Crystal record: SnHg6S3Te4 (Cm)

SnHg6S3Te4 was derived from SnGe6S3Te4 (Cm; itself made from GeTe by substitution) by replacing Ge by Hg.

Structure relaxed by PBEsol in our DFT code. Also run on that structure: the hybrid HSE06 (our DFT code). Relaxed separately: the machine-learned potential PET-MAD-S 1.6.

Computing times, on virtual CPUs of a shared AMD EPYC server
Method | k-points | One run
PBEsol (our DFT code) | 8×8×8 | 6.3 min on 4 CPUs
HSE06 (our DFT code) | 4×4×4 | 1.8 min on 8 CPUs
PET-MAD-S 1.6 | n/a | under 1 s on 1 CPU
One run is the wall time to compute the 14-atom cell from scratch, at fixed geometry with those k-points, plus any analysis of its bands, orbitals and charges, which differs between methods.

An atom moved by 1.4 Å as the cell relaxed, so its bonds may not be those that it was built with. Spin-orbit coupling is left out of the properties listed below, though the crystal holds Hg and Te. The formation energy's elemental references include the S8 molecule.

The crystal is monoclinic, Cm (No. 8), with a = 7.490 Å, b = 28.381 Å, c = 4.304 Å, β = 120.4°. Its sites are S 4b (0.356, 0.3485, 0.696), 2a (0.851, 0, 0.593); Hg 4b (0.275, 0.2946, 0.072), 4b (0.269, 0.1498, 0.017), 4b (0.214, 0.4262, 0.705); Sn 2a (0.249, 0, 0.042); Te 4b (0.337, 0.2176, 0.516), 4b (0.322, 0.0767, 0.646). Sn has 1 S at 2.60 and 4 Te at 2.98 to 3.21 Å.

Method | Band gap (eV) | Formation energy (eV/atom) | Volume per atom (Å³) | Bulk modulus (GPa)
PBEsol | 0.24 | −0.102 | 28.17 | n/a
HSE06 | 0.67 | n/a | n/a | n/a
PET-MAD-S 1.6 | n/a | −0.148 | 30.93 | 18

r2SCAN in our DFT code has no result, as it relaxes the parent to another structure. r2SCAN in the program VASP has no result, as its relaxation didn't settle in 14 steps.

At 0 K, PET-MAD-S 1.6 finds a vibration that is very soft or unstable.